Relaxed structures: ZrMo3S5Te3

In ZrMo3S5Te3, every Mo atom was replaced by V, W or Re. Each began in the structure of ZrMo3S5Te3, and the atoms and the lattice relaxed within its symmetry.

ZrMo3S5Te3 (P3m1), spin-polarized, relaxed in rev-vdW-DF2 (VASP):
{"group": "P3m1", "cell": {"a": 3.347, "c": 26.092}, "sites": [["Mo", "1b", "1/3", "2/3", 0.3633], ["Mo", "1c", "2/3", "1/3", 0.1359], ["Mo", "1c", "2/3", "1/3", 0.6138], ["S", "1b", "1/3", "2/3", 0.078], ["S", "1b", "1/3", "2/3", 0.194], ["S", "1b", "1/3", "2/3", 0.5573], ["S", "1c", "2/3", "1/3", 0.3071], ["S", "1c", "2/3", "1/3", 0.8058], ["Te", "1b", "1/3", "2/3", 0.6873], ["Te", "1c", "2/3", "1/3", 0.437], ["Te", "1c", "2/3", "1/3", 0.9539], ["Zr", "1b", "1/3", "2/3", 0.8666]]}

ZrV3S5Te3 (P3m1), spin-polarized, relaxed in r2SCAN+D3(BJ) (VASP):
{"group": "P3m1", "cell": {"a": 3.381, "c": 25.706}, "sites": [["S", "1b", "1/3", "2/3", 0.0819], ["S", "1b", "1/3", "2/3", 0.193], ["S", "1b", "1/3", "2/3", 0.5587], ["S", "1c", "2/3", "1/3", 0.3094], ["S", "1c", "2/3", "1/3", 0.8078], ["Te", "1b", "1/3", "2/3", 0.683], ["Te", "1c", "2/3", "1/3", 0.4333], ["Te", "1c", "2/3", "1/3", 0.9571], ["V", "1b", "1/3", "2/3", 0.3603], ["V", "1c", "2/3", "1/3", 0.1376], ["V", "1c", "2/3", "1/3", 0.6101], ["Zr", "1b", "1/3", "2/3", 0.8679]]}

ZrV3S5Te3 (P3m1), spin-polarized, relaxed in rev-vdW-DF2 (VASP):
{"group": "P3m1", "cell": {"a": 3.368, "c": 25.479}, "sites": [["S", "1b", "1/3", "2/3", 0.0814], ["S", "1b", "1/3", "2/3", 0.1934], ["S", "1b", "1/3", "2/3", 0.5579], ["S", "1c", "2/3", "1/3", 0.3077], ["S", "1c", "2/3", "1/3", 0.8079], ["Te", "1b", "1/3", "2/3", 0.6837], ["Te", "1c", "2/3", "1/3", 0.4334], ["Te", "1c", "2/3", "1/3", 0.9587], ["V", "1b", "1/3", "2/3", 0.3588], ["V", "1c", "2/3", "1/3", 0.1378], ["V", "1c", "2/3", "1/3", 0.6095], ["Zr", "1b", "1/3", "2/3", 0.8698]]}

ZrW3S5Te3 (P3m1), relaxed in rev-vdW-DF2 (VASP):
{"group": "P3m1", "cell": {"a": 3.343, "c": 26.216}, "sites": [["S", "1b", "1/3", "2/3", 0.0775], ["S", "1b", "1/3", "2/3", 0.1935], ["S", "1b", "1/3", "2/3", 0.5577], ["S", "1c", "2/3", "1/3", 0.3074], ["S", "1c", "2/3", "1/3", 0.8056], ["Te", "1b", "1/3", "2/3", 0.6879], ["Te", "1c", "2/3", "1/3", 0.4374], ["Te", "1c", "2/3", "1/3", 0.9528], ["W", "1b", "1/3", "2/3", 0.3639], ["W", "1c", "2/3", "1/3", 0.1355], ["W", "1c", "2/3", "1/3", 0.6144], ["Zr", "1b", "1/3", "2/3", 0.8663]]}

ZrRe3S5Te3 (P3m1), unstable to distortion according to a learned potential, relaxed in rev-vdW-DF2 (VASP):
{"group": "P3m1", "cell": {"a": 3.355, "c": 25.694}, "sites": [["Re", "1b", "1/3", "2/3", 0.361], ["Re", "1c", "2/3", "1/3", 0.1343], ["Re", "1c", "2/3", "1/3", 0.6144], ["S", "1b", "1/3", "2/3", 0.0783], ["S", "1b", "1/3", "2/3", 0.1903], ["S", "1b", "1/3", "2/3", 0.5601], ["S", "1c", "2/3", "1/3", 0.3068], ["S", "1c", "2/3", "1/3", 0.8043], ["Te", "1b", "1/3", "2/3", 0.6913], ["Te", "1c", "2/3", "1/3", 0.4383], ["Te", "1c", "2/3", "1/3", 0.9545], ["Zr", "1b", "1/3", "2/3", 0.8665]]}

ZrV3S5Te3 (P3m1), held on the lattice of ZrMo3S5Te3, spin-polarized, relaxed in r2SCAN+D3(BJ) (VASP):
{"group": "P3m1", "cell": {"a": 3.347, "c": 26.185}, "sites": [["S", "1b", "1/3", "2/3", 0.0826], ["S", "1b", "1/3", "2/3", 0.1924], ["S", "1b", "1/3", "2/3", 0.5594], ["S", "1c", "2/3", "1/3", 0.3098], ["S", "1c", "2/3", "1/3", 0.8083], ["Te", "1b", "1/3", "2/3", 0.6824], ["Te", "1c", "2/3", "1/3", 0.4324], ["Te", "1c", "2/3", "1/3", 0.9564], ["V", "1b", "1/3", "2/3", 0.3603], ["V", "1c", "2/3", "1/3", 0.1376], ["V", "1c", "2/3", "1/3", 0.6105], ["Zr", "1b", "1/3", "2/3", 0.8679]]}

ZrV3S5Te3 (P3m1), held on the lattice of ZrMo3S5Te3, spin-polarized, relaxed in rev-vdW-DF2 (VASP):
{"group": "P3m1", "cell": {"a": 3.347, "c": 26.09}, "sites": [["S", "1b", "1/3", "2/3", 0.0818], ["S", "1b", "1/3", "2/3", 0.192], ["S", "1b", "1/3", "2/3", 0.5592], ["S", "1c", "2/3", "1/3", 0.3092], ["S", "1c", "2/3", "1/3", 0.8088], ["Te", "1b", "1/3", "2/3", 0.6828], ["Te", "1c", "2/3", "1/3", 0.4327], ["Te", "1c", "2/3", "1/3", 0.9574], ["V", "1b", "1/3", "2/3", 0.3595], ["V", "1c", "2/3", "1/3", 0.1371], ["V", "1c", "2/3", "1/3", 0.6099], ["Zr", "1b", "1/3", "2/3", 0.8696]]}
